Computed properties of RuCu5 (R-3m)

This crystal was derived from CoCu5 (R-3m; itself made from NiSi2 by substitution) by replacing Co by Ru.

How was it computed?
We optimised the atoms and lattice with plane-wave PBEsol in VASP, keeping the symmetry. For comparison we relaxed it with the machine-learned potential PET-OMat-S.

Computing times, on virtual CPUs of a shared server
Method | k-points | One run
PBEsol (VASP) | 12×12×12 | 3.2 min on 8 CPUs
PET-OMat-S | n/a | under 1 s on 1 CPU
One run is the wall time to compute the 6-atom cell from scratch, at fixed geometry with those k-points, plus any analysis of its bands, orbitals and charges, which differs between methods.

The cell's proportions changed by 40% as it relaxed. A machine-learned potential finds that this structure, once disturbed, distorts and gains at least 289 meV per atom. The density of states is a broadened average over interpolated bands, and can be 20% or more from the value at the Fermi level itself. The spins were started parallel, and another order may lie lower.

Where are the atoms?
The crystal is trigonal (R-3m). Its primitive cell in extended XYZ format, in Å:
6
Lattice="4.2729 0 0 -2.1364 3.7004 0 0 -2.467 4.8334" pbc="T T T"
Ru 2.136 -1.233 2.417
Cu 0 0 4.683
Cu 0 0 2.32
Cu 0 0 0
Cu 2.136 1.233 2.514
Cu 2.136 1.233 0.15

What is known of its stability?
At 0 K, PET-OMat-S finds it unstable against strain. In PBEsol it is unstable against its elements.

What does the calculation predict?
Property | Method and value
Formation energy (eV/atom) | PBEsol gives 0.536, PET-OMat-S gives 0.485
Spin moment per atom (μB) | PBEsol gives 0.13
Volume per atom (Å³) | PBEsol gives 12.74, PET-OMat-S gives 13.25
Density of states at E_F (states/eV per atom) | PBEsol gives 0.95

It has no band gap in PBEsol, and the states at the Fermi level are mainly Ru d and Cu d.